Relaxed structures: MnTiF6

In MnTiF6, every Ti atom was replaced by Zr, Sn or Hf. Each began in the structure of MnTiF6, and the atoms and the lattice relaxed within its symmetry.

MnTiF6 (Fm-3m), spin-polarized, relaxed in TPSS (VASP):
{"group": "Fm-3m", "cell": {"a": 7.969}, "sites": [["F", "24e", 0, 0, 0.2628], ["Mn", "4a", 0, 0, 0], ["Ti", "4b", 0, 0, 0.5]]}

MnTiF6 (Fm-3m), spin-polarized, relaxed in AM05 (SIESTA):
{"group": "Fm-3m", "cell": {"a": 7.93}, "sites": [["F", "24e", 0, 0, 0.2634], ["Mn", "4a", 0, 0, 0], ["Ti", "4b", 0, 0, 0.5]]}

MnZrF6 (Fm-3m), spin-polarized, relaxed in HSE06 (our DFT code):
{"group": "Fm-3m", "cell": {"a": 8.254}, "sites": [["F", "24e", 0, 0, 0.2566], ["Mn", "4a", 0, 0, 0], ["Zr", "4b", 0, 0, 0.5]]}

MnZrF6 (Fm-3m), spin-polarized, relaxed in TPSS (VASP):
{"group": "Fm-3m", "cell": {"a": 8.274}, "sites": [["F", "24e", 0, 0, 0.2554], ["Mn", "4a", 0, 0, 0], ["Zr", "4b", 0, 0, 0.5]]}

MnZrF6 (Fm-3m), spin-polarized, relaxed in AM05 (SIESTA):
{"group": "Fm-3m", "cell": {"a": 8.237}, "sites": [["F", "24e", 0, 0, 0.2554], ["Mn", "4a", 0, 0, 0], ["Zr", "4b", 0, 0, 0.5]]}

MnSnF6 (Fm-3m), spin-polarized, not the ground state, unstable to distortion according to a learned potential, relaxed in PBEsol (our DFT code):
{"group": "Fm-3m", "cell": {"a": 8.119}, "sites": [["F", "24e", 0, 0, 0.2554], ["Mn", "4a", 0, 0, 0], ["Sn", "4b", 0, 0, 0.5]]}

MnSnF6 (Fm-3m), spin-polarized, not the ground state, unstable to distortion according to a learned potential, relaxed in r2SCAN (our DFT code):
{"group": "Fm-3m", "cell": {"a": 8.126}, "sites": [["F", "24e", 0, 0, 0.2573], ["Mn", "4a", 0, 0, 0], ["Sn", "4b", 0, 0, 0.5]]}

MnSnF6 (Fm-3m), spin-polarized, not the ground state, unstable to distortion according to a learned potential, relaxed in WC (GPAW):
{"group": "Fm-3m", "cell": {"a": 8.137}, "sites": [["F", "24e", 0, 0, 0.2565], ["Mn", "4a", 0, 0, 0], ["Sn", "4b", 0, 0, 0.5]]}

MnSnF6 (Fm-3m), spin-polarized, not the ground state, unstable to distortion according to a learned potential, relaxed in TPSS (VASP):
{"group": "Fm-3m", "cell": {"a": 8.188}, "sites": [["F", "24e", 0, 0, 0.2555], ["Mn", "4a", 0, 0, 0], ["Sn", "4b", 0, 0, 0.5]]}

MnSnF6 (Fm-3m), spin-polarized, not the ground state, unstable to distortion according to a learned potential, relaxed in AM05 (SIESTA):
{"group": "Fm-3m", "cell": {"a": 8.18}, "sites": [["F", "24e", 0, 0, 0.2538], ["Mn", "4a", 0, 0, 0], ["Sn", "4b", 0, 0, 0.5]]}

MnHfF6 (Fm-3m), spin-polarized, relaxed in HSE06 (our DFT code):
{"group": "Fm-3m", "cell": {"a": 8.243}, "sites": [["F", "24e", 0, 0, 0.257], ["Hf", "4b", 0, 0, 0.5], ["Mn", "4a", 0, 0, 0]]}

MnHfF6 (Fm-3m), spin-polarized, relaxed in TPSS (VASP):
{"group": "Fm-3m", "cell": {"a": 8.234}, "sites": [["F", "24e", 0, 0, 0.2568], ["Hf", "4b", 0, 0, 0.5], ["Mn", "4a", 0, 0, 0]]}

MnHfF6 (Fm-3m), spin-polarized, relaxed in AM05 (SIESTA):
{"group": "Fm-3m", "cell": {"a": 8.209}, "sites": [["F", "24e", 0, 0, 0.2568], ["Hf", "4b", 0, 0, 0.5], ["Mn", "4a", 0, 0, 0]]}

MnZrF6 (Fm-3m), held on the lattice of MnTiF6, spin-polarized, relaxed in HSE06 (our DFT code):
{"group": "Fm-3m", "cell": {"a": 7.953}, "sites": [["F", "24e", 0, 0, 0.2529], ["Mn", "4a", 0, 0, 0], ["Zr", "4b", 0, 0, 0.5]]}

MnZrF6 (Fm-3m), held on the lattice of MnTiF6, spin-polarized, relaxed in PBEsol (our DFT code):
{"group": "Fm-3m", "cell": {"a": 7.902}, "sites": [["F", "24e", 0, 0, 0.2515], ["Mn", "4a", 0, 0, 0], ["Zr", "4b", 0, 0, 0.5]]}

MnZrF6 (Fm-3m), held on the lattice of MnTiF6, spin-polarized, relaxed in r2SCAN (our DFT code):
{"group": "Fm-3m", "cell": {"a": 7.922}, "sites": [["F", "24e", 0, 0, 0.2516], ["Mn", "4a", 0, 0, 0], ["Zr", "4b", 0, 0, 0.5]]}

MnZrF6 (Fm-3m), held on the lattice of MnTiF6, spin-polarized, relaxed in TPSS (VASP):
{"group": "Fm-3m", "cell": {"a": 7.97}, "sites": [["F", "24e", 0, 0, 0.2517], ["Mn", "4a", 0, 0, 0], ["Zr", "4b", 0, 0, 0.5]]}

MnZrF6 (Fm-3m), held on the lattice of MnTiF6, spin-polarized, relaxed in AM05 (SIESTA):
{"group": "Fm-3m", "cell": {"a": 7.93}, "sites": [["F", "24e", 0, 0, 0.2516], ["Mn", "4a", 0, 0, 0], ["Zr", "4b", 0, 0, 0.5]]}
